Relaxed structures: Al4SiC4

Biaxial strain was applied to Al4SiC4 in the (0001) plane. Positive strain is tensile. The atoms and the rest of the lattice relaxed, so that the only stress is the imposed one.

Al4SiC4 (P63mc), -1.5% biaxial strain in the (0001) plane, relaxed in HSE06:
{"group": "P6_3mc", "cell": {"a": 3.221, "c": 21.76}, "sites": [["Al", "2a", 0, 0, 0.4974], ["Al", "2b", "1/3", "2/3", 0.0824], ["Al", "2b", "1/3", "2/3", 0.3007], ["Al", "2b", "1/3", "2/3", 0.8929], ["C", "2a", 0, 0, 0.0979], ["C", "2a", 0, 0, 0.3461], ["C", "2b", "1/3", "2/3", 0.2108], ["C", "2b", "1/3", "2/3", 0.9804], ["Si", "2a", 0, 0, 0.1834]]}

Al4SiC4 (P63mc), -1.5% biaxial strain in the (0001) plane, relaxed in PBEsol:
{"group": "P6_3mc", "cell": {"a": 3.228, "c": 21.803}, "sites": [["Al", "2a", 0, 0, 0.4973], ["Al", "2b", "1/3", "2/3", 0.0823], ["Al", "2b", "1/3", "2/3", 0.3007], ["Al", "2b", "1/3", "2/3", 0.8929], ["C", "2a", 0, 0, 0.0979], ["C", "2a", 0, 0, 0.3461], ["C", "2b", "1/3", "2/3", 0.2107], ["C", "2b", "1/3", "2/3", 0.9806], ["Si", "2a", 0, 0, 0.1835]]}

Al4SiC4 (P63mc), -1.5% biaxial strain in the (0001) plane, relaxed in r2SCAN:
{"group": "P6_3mc", "cell": {"a": 3.227, "c": 21.777}, "sites": [["Al", "2a", 0, 0, 0.4973], ["Al", "2b", "1/3", "2/3", 0.0823], ["Al", "2b", "1/3", "2/3", 0.3008], ["Al", "2b", "1/3", "2/3", 0.8929], ["C", "2a", 0, 0, 0.0978], ["C", "2a", 0, 0, 0.3462], ["C", "2b", "1/3", "2/3", 0.2109], ["C", "2b", "1/3", "2/3", 0.9805], ["Si", "2a", 0, 0, 0.1833]]}

Al4SiC4 (P63mc), -0.75% biaxial strain in the (0001) plane, relaxed in HSE06:
{"group": "P6_3mc", "cell": {"a": 3.246, "c": 21.713}, "sites": [["Al", "2a", 0, 0, 0.4974], ["Al", "2b", "1/3", "2/3", 0.0824], ["Al", "2b", "1/3", "2/3", 0.3008], ["Al", "2b", "1/3", "2/3", 0.8929], ["C", "2a", 0, 0, 0.0977], ["C", "2a", 0, 0, 0.3461], ["C", "2b", "1/3", "2/3", 0.2107], ["C", "2b", "1/3", "2/3", 0.9807], ["Si", "2a", 0, 0, 0.1834]]}

Al4SiC4 (P63mc), -0.75% biaxial strain in the (0001) plane, relaxed in PBEsol:
{"group": "P6_3mc", "cell": {"a": 3.252, "c": 21.756}, "sites": [["Al", "2a", 0, 0, 0.4973], ["Al", "2b", "1/3", "2/3", 0.0824], ["Al", "2b", "1/3", "2/3", 0.3007], ["Al", "2b", "1/3", "2/3", 0.8929], ["C", "2a", 0, 0, 0.0977], ["C", "2a", 0, 0, 0.3461], ["C", "2b", "1/3", "2/3", 0.2105], ["C", "2b", "1/3", "2/3", 0.9808], ["Si", "2a", 0, 0, 0.1834]]}

Al4SiC4 (P63mc), -0.75% biaxial strain in the (0001) plane, relaxed in r2SCAN:
{"group": "P6_3mc", "cell": {"a": 3.251, "c": 21.732}, "sites": [["Al", "2a", 0, 0, 0.4974], ["Al", "2b", "1/3", "2/3", 0.0823], ["Al", "2b", "1/3", "2/3", 0.3009], ["Al", "2b", "1/3", "2/3", 0.8929], ["C", "2a", 0, 0, 0.0976], ["C", "2a", 0, 0, 0.3462], ["C", "2b", "1/3", "2/3", 0.2108], ["C", "2b", "1/3", "2/3", 0.9807], ["Si", "2a", 0, 0, 0.1833]]}

Al4SiC4 (P63mc), +0.75% biaxial strain in the (0001) plane, relaxed in HSE06:
{"group": "P6_3mc", "cell": {"a": 3.295, "c": 21.624}, "sites": [["Al", "2a", 0, 0, 0.4974], ["Al", "2b", "1/3", "2/3", 0.0825], ["Al", "2b", "1/3", "2/3", 0.3009], ["Al", "2b", "1/3", "2/3", 0.893], ["C", "2a", 0, 0, 0.0973], ["C", "2a", 0, 0, 0.3462], ["C", "2b", "1/3", "2/3", 0.2104], ["C", "2b", "1/3", "2/3", 0.9811], ["Si", "2a", 0, 0, 0.1833]]}

Al4SiC4 (P63mc), +0.75% biaxial strain in the (0001) plane, relaxed in PBEsol:
{"group": "P6_3mc", "cell": {"a": 3.301, "c": 21.663}, "sites": [["Al", "2a", 0, 0, 0.4973], ["Al", "2b", "1/3", "2/3", 0.0825], ["Al", "2b", "1/3", "2/3", 0.3008], ["Al", "2b", "1/3", "2/3", 0.893], ["C", "2a", 0, 0, 0.0973], ["C", "2a", 0, 0, 0.3462], ["C", "2b", "1/3", "2/3", 0.2102], ["C", "2b", "1/3", "2/3", 0.9813], ["Si", "2a", 0, 0, 0.1833]]}

Al4SiC4 (P63mc), +0.75% biaxial strain in the (0001) plane, relaxed in r2SCAN:
{"group": "P6_3mc", "cell": {"a": 3.3, "c": 21.646}, "sites": [["Al", "2a", 0, 0, 0.4974], ["Al", "2b", "1/3", "2/3", 0.0823], ["Al", "2b", "1/3", "2/3", 0.301], ["Al", "2b", "1/3", "2/3", 0.893], ["C", "2a", 0, 0, 0.0972], ["C", "2a", 0, 0, 0.3463], ["C", "2b", "1/3", "2/3", 0.2105], ["C", "2b", "1/3", "2/3", 0.9812], ["Si", "2a", 0, 0, 0.1831]]}

Al4SiC4 (P63mc), +1.5% biaxial strain in the (0001) plane, relaxed in HSE06:
{"group": "P6_3mc", "cell": {"a": 3.32, "c": 21.581}, "sites": [["Al", "2a", 0, 0, 0.4974], ["Al", "2b", "1/3", "2/3", 0.0825], ["Al", "2b", "1/3", "2/3", 0.3009], ["Al", "2b", "1/3", "2/3", 0.893], ["C", "2a", 0, 0, 0.0972], ["C", "2a", 0, 0, 0.3462], ["C", "2b", "1/3", "2/3", 0.2102], ["C", "2b", "1/3", "2/3", 0.9814], ["Si", "2a", 0, 0, 0.1832]]}

Al4SiC4 (P63mc), +1.5% biaxial strain in the (0001) plane, relaxed in PBEsol:
{"group": "P6_3mc", "cell": {"a": 3.326, "c": 21.619}, "sites": [["Al", "2a", 0, 0, 0.4973], ["Al", "2b", "1/3", "2/3", 0.0825], ["Al", "2b", "1/3", "2/3", 0.3009], ["Al", "2b", "1/3", "2/3", 0.893], ["C", "2a", 0, 0, 0.0971], ["C", "2a", 0, 0, 0.3462], ["C", "2b", "1/3", "2/3", 0.2101], ["C", "2b", "1/3", "2/3", 0.9815], ["Si", "2a", 0, 0, 0.1833]]}

Al4SiC4 (P63mc), +1.5% biaxial strain in the (0001) plane, relaxed in r2SCAN:
{"group": "P6_3mc", "cell": {"a": 3.325, "c": 21.604}, "sites": [["Al", "2a", 0, 0, 0.4974], ["Al", "2b", "1/3", "2/3", 0.0824], ["Al", "2b", "1/3", "2/3", 0.301], ["Al", "2b", "1/3", "2/3", 0.893], ["C", "2a", 0, 0, 0.097], ["C", "2a", 0, 0, 0.3463], ["C", "2b", "1/3", "2/3", 0.2103], ["C", "2b", "1/3", "2/3", 0.9814], ["Si", "2a", 0, 0, 0.1831]]}

Al4SiC4 (P63mc), +1.5% biaxial strain in the (0001) plane, other dimensions held, relaxed in HSE06:
{"group": "P6_3mc", "cell": {"a": 3.32, "c": 21.668}, "sites": [["Al", "2a", 0, 0, 0.4974], ["Al", "2b", "1/3", "2/3", 0.0824], ["Al", "2b", "1/3", "2/3", 0.3009], ["Al", "2b", "1/3", "2/3", 0.893], ["C", "2a", 0, 0, 0.0973], ["C", "2a", 0, 0, 0.3462], ["C", "2b", "1/3", "2/3", 0.2103], ["C", "2b", "1/3", "2/3", 0.9813], ["Si", "2a", 0, 0, 0.1832]]}

Al4SiC4 (P63mc), +1.5% biaxial strain in the (0001) plane, other dimensions held, relaxed in PBEsol:
{"group": "P6_3mc", "cell": {"a": 3.326, "c": 21.709}, "sites": [["Al", "2a", 0, 0, 0.4973], ["Al", "2b", "1/3", "2/3", 0.0825], ["Al", "2b", "1/3", "2/3", 0.3009], ["Al", "2b", "1/3", "2/3", 0.893], ["C", "2a", 0, 0, 0.0972], ["C", "2a", 0, 0, 0.3462], ["C", "2b", "1/3", "2/3", 0.2101], ["C", "2b", "1/3", "2/3", 0.9815], ["Si", "2a", 0, 0, 0.1832]]}

Al4SiC4 (P63mc), +1.5% biaxial strain in the (0001) plane, other dimensions held, relaxed in r2SCAN:
{"group": "P6_3mc", "cell": {"a": 3.325, "c": 21.688}, "sites": [["Al", "2a", 0, 0, 0.4974], ["Al", "2b", "1/3", "2/3", 0.0823], ["Al", "2b", "1/3", "2/3", 0.301], ["Al", "2b", "1/3", "2/3", 0.893], ["C", "2a", 0, 0, 0.0971], ["C", "2a", 0, 0, 0.3463], ["C", "2b", "1/3", "2/3", 0.2104], ["C", "2b", "1/3", "2/3", 0.9813], ["Si", "2a", 0, 0, 0.183]]}
